Relaxed structures: Pd2TeSe3

A uniaxial stress strained Pd2TeSe3 along [001]. Positive strain is tensile. The atoms and the rest of the lattice relaxed, so that the only stress is the imposed one.

Pd2TeSe3 (P21), relaxed in PBEsol (VASP):
{"group": "P2_1", "cell": {"a": 6.257, "b": 6.25, "c": 6.265, "beta": 90.99}, "sites": [["Pd", "2a", 0.0088, 0.5049, 0.2448], ["Pd", "2a", 0.4993, 0.9969, 0.2386], ["Se", "2a", 0.1156, 0.1202, 0.1335], ["Se", "2a", 0.1159, 0.3811, 0.6345], ["Se", "2a", 0.3794, 0.6196, 0.1274], ["Te", "2a", 0.3711, 0.8774, 0.6237]]}

Pd2TeSe3 (P21), -1% uniaxial strain along [001], relaxed in PBEsol (VASP):
{"group": "P2_1", "cell": {"a": 6.203, "b": 6.275, "c": 6.279, "beta": 91.05}, "sites": [["Pd", "2a", 0.2385, 0.5031, 0.4988], ["Pd", "2a", 0.2456, 0.9951, 0.009], ["Se", "2a", 0.1278, 0.8801, 0.3787], ["Se", "2a", 0.1332, 0.3795, 0.116], ["Se", "2a", 0.3658, 0.619, 0.8831], ["Te", "2a", 0.3757, 0.1233, 0.6294]]}

Pd2TeSe3 (P21), -0.5% uniaxial strain along [001], relaxed in PBEsol (VASP):
{"group": "P2_1", "cell": {"a": 6.234, "b": 6.262, "c": 6.268, "beta": 91.04}, "sites": [["Pd", "2a", 0.2385, 0.503, 0.499], ["Pd", "2a", 0.2453, 0.9952, 0.009], ["Se", "2a", 0.1276, 0.8802, 0.3791], ["Se", "2a", 0.1332, 0.3796, 0.1157], ["Se", "2a", 0.3657, 0.619, 0.8835], ["Te", "2a", 0.3761, 0.1229, 0.6293]]}

Pd2TeSe3 (P21), +0.5% uniaxial strain along [001], relaxed in PBEsol (VASP):
{"group": "P2_1", "cell": {"a": 6.246, "b": 6.239, "c": 6.297, "beta": 90.96}, "sites": [["Pd", "2a", 0.009, 0.5049, 0.2445], ["Pd", "2a", 0.4995, 0.997, 0.2386], ["Se", "2a", 0.1152, 0.1199, 0.1338], ["Se", "2a", 0.1156, 0.3811, 0.635], ["Se", "2a", 0.38, 0.6195, 0.1272], ["Te", "2a", 0.3711, 0.8777, 0.6235]]}

Pd2TeSe3 (P21), +1% uniaxial strain along [001], relaxed in PBEsol (VASP):
{"group": "P2_1", "cell": {"a": 6.235, "b": 6.227, "c": 6.328, "beta": 90.91}, "sites": [["Pd", "2a", 0.0089, 0.5049, 0.2441], ["Pd", "2a", 0.4997, 0.997, 0.2387], ["Se", "2a", 0.1149, 0.1196, 0.1343], ["Se", "2a", 0.115, 0.3812, 0.6356], ["Se", "2a", 0.3804, 0.6193, 0.1272], ["Te", "2a", 0.3714, 0.878, 0.6234]]}

Pd2TeSe3 (P21), +1% uniaxial strain along [001], other dimensions held, relaxed in PBEsol (VASP):
{"group": "P2_1", "cell": {"a": 6.257, "b": 6.25, "c": 6.328, "beta": 91.0}, "sites": [["Pd", "2a", 0.0084, 0.505, 0.2444], ["Pd", "2a", 0.4998, 0.997, 0.2389], ["Se", "2a", 0.1137, 0.3824, 0.6367], ["Se", "2a", 0.1139, 0.1185, 0.1353], ["Se", "2a", 0.3805, 0.6188, 0.1279], ["Te", "2a", 0.3722, 0.8783, 0.6243]]}
